Crystal record: HfZr6N7 (I4/mmm)

The starting structure is that of ZrN (Fm-3m), with 1/7 of the Zr replaced by Hf in one ordered arrangement.

We optimised the atoms and lattice with plane-wave r2SCAN in our DFT code, keeping the symmetry. For comparison we relaxed it with PBEsol (our DFT code) and the machine-learned potential PET-OMAD-S.

Computing times, on virtual CPUs of a shared AMD EPYC server
Method | k-points | One run
r2SCAN (our DFT code) | 9×9×9 | 1.7 min on 2 CPUs
r2SCAN (VASP) | 9×9×9 | not given
PBEsol (our DFT code) | 9×9×9 | 84 s on 1 CPU
SCAN (VASP) | 9×9×9 | not given
TM (VASP) | 9×9×9 | not given
HSE06 (our DFT code) | 9×9×9 | 53 s on 16 CPUs
PET-OMAD-S | n/a | under 1 s on 1 CPU
One run is the wall time to compute the 14-atom cell from scratch, at fixed geometry with those k-points, plus any analysis of its bands, orbitals and charges, which differs between methods.

The density of states is a broadened average over interpolated bands, and can be 20% or more from the value at the Fermi level itself.

The crystal is tetragonal (I4/mmm). Its primitive cell in extended XYZ format, in Å:
14
Lattice="0 -3.2375 0 -3.2375 0 0 1.6188 -1.6188 -16.0136" pbc="T T T"
N 0 -3.238 -13.764
N -1.619 -1.619 -11.437
N 0 -3.238 -9.154
N -1.619 -1.619 -6.859
N 0 -3.238 -4.577
N -1.619 -1.619 -2.249
N 0 0 0
Zr 0 -3.238 -11.45
Zr -1.619 -1.619 -9.154
Zr 0 -3.238 -6.86
Zr -1.619 -1.619 -4.564
Zr 0 -3.238 -2.296
Zr -1.619 -1.619 -13.718
Hf -1.619 -1.619 0

At 0 K, PBEsol finds no imaginary vibration at the zone centre.

Property | Method and value
Formation energy (eV/atom) | r2SCAN gives −1.938, PBEsol gives −1.929, PET-OMAD-S gives −1.970
Bulk modulus (GPa) | PBEsol gives 272, PET-OMAD-S gives 246
Density of states within 0.4 eV of E_F (states/eV per atom) | r2SCAN gives 0.31, PBEsol gives 0.31
Shear modulus (GPa) | PBEsol gives 169, PET-OMAD-S gives 137